Relaxed structures: CuFeV4O12

A uniaxial stress strained CuFeV4O12 along [100]. Positive strain is tensile. Indices refer to the conventional cell of the ordered crystal (P-1). The atoms and the rest of the lattice relaxed, so that the only stress is the imposed one.

CuFeV4O12 (P-1), -1% uniaxial strain along [100], spin-polarized, relaxed in LDA:
{"group": "P-1", "cell": {"a": 4.977, "b": 6.609, "c": 7.0, "alpha": 80.93, "beta": 69.24, "gamma": 77.28}, "sites": [["Cu", "1c", 0, 0.5, 0], ["Fe", "1h", 0.5, 0.5, 0.5], ["O", "2i", 0.0612, 0.9184, 0.3557], ["O", "2i", 0.0771, 0.6052, 0.649], ["O", "2i", 0.1201, 0.731, 0.0249], ["O", "2i", 0.3767, 0.1127, 0.1244], ["O", "2i", 0.4118, 0.2494, 0.4526], ["O", "2i", 0.4849, 0.38, 0.7796], ["V", "2i", 0.1553, 0.1822, 0.3878], ["V", "2i", 0.3313, 0.8208, 0.114]]}

CuFeV4O12 (P-1), -0.5% uniaxial strain along [100], spin-polarized, relaxed in LDA:
{"group": "P-1", "cell": {"a": 5.002, "b": 6.645, "c": 7.011, "alpha": 90.0, "beta": 69.39, "gamma": 78.87}, "sites": [["Cu", "1c", 0, 0.5, 0], ["Fe", "1g", 0, 0.5, 0.5], ["O", "2i", 0.1547, 0.7452, 0.4431], ["O", "2i", 0.1653, 0.7218, 0.9737], ["O", "2i", 0.2524, 0.3762, 0.2248], ["O", "2i", 0.266, 0.3931, 0.6491], ["O", "2i", 0.4359, 0.9104, 0.6397], ["O", "2i", 0.4717, 0.1168, 0.8838], ["V", "2i", 0.4608, 0.8169, 0.8831], ["V", "2i", 0.4726, 0.8151, 0.3826]]}

CuFeV4O12 (P-1), +0.5% uniaxial strain along [100], spin-polarized, relaxed in LDA:
{"group": "P-1", "cell": {"a": 5.052, "b": 6.649, "c": 7.011, "alpha": 89.99, "beta": 69.21, "gamma": 79.43}, "sites": [["Cu", "1c", 0, 0.5, 0], ["Fe", "1g", 0, 0.5, 0.5], ["O", "2i", 0.1664, 0.7407, 0.4399], ["O", "2i", 0.1749, 0.7172, 0.9731], ["O", "2i", 0.2488, 0.3735, 0.2274], ["O", "2i", 0.2594, 0.391, 0.6509], ["O", "2i", 0.4415, 0.9083, 0.6387], ["O", "2i", 0.4629, 0.1175, 0.8864], ["V", "2i", 0.4657, 0.8158, 0.8823], ["V", "2i", 0.4797, 0.8138, 0.3806]]}

CuFeV4O12 (P-1), +1% uniaxial strain along [100], spin-polarized, relaxed in LDA:
{"group": "P-1", "cell": {"a": 5.077, "b": 6.649, "c": 7.01, "alpha": 89.98, "beta": 69.15, "gamma": 79.7}, "sites": [["Cu", "1c", 0, 0.5, 0], ["Fe", "1g", 0, 0.5, 0.5], ["O", "2i", 0.1722, 0.7385, 0.4383], ["O", "2i", 0.1802, 0.7144, 0.9726], ["O", "2i", 0.2465, 0.3721, 0.2286], ["O", "2i", 0.2563, 0.3898, 0.6516], ["O", "2i", 0.4443, 0.9073, 0.6381], ["O", "2i", 0.4588, 0.1177, 0.8877], ["V", "2i", 0.4685, 0.8151, 0.8819], ["V", "2i", 0.4831, 0.8133, 0.3797]]}

CuFeV4O12 (P-1), +1% uniaxial strain along [100], other dimensions held, spin-polarized, relaxed in LDA:
{"group": "P-1", "cell": {"a": 5.078, "b": 6.646, "c": 7.02, "alpha": 89.93, "beta": 69.08, "gamma": 78.95}, "sites": [["Cu", "1c", 0, 0.5, 0], ["Fe", "1g", 0, 0.5, 0.5], ["O", "2i", 0.1671, 0.7397, 0.4409], ["O", "2i", 0.1755, 0.7162, 0.9726], ["O", "2i", 0.2496, 0.3722, 0.2278], ["O", "2i", 0.2588, 0.3901, 0.6507], ["O", "2i", 0.4356, 0.9103, 0.6402], ["O", "2i", 0.469, 0.1172, 0.8847], ["V", "2i", 0.4631, 0.8166, 0.8829], ["V", "2i", 0.4776, 0.8142, 0.3818]]}
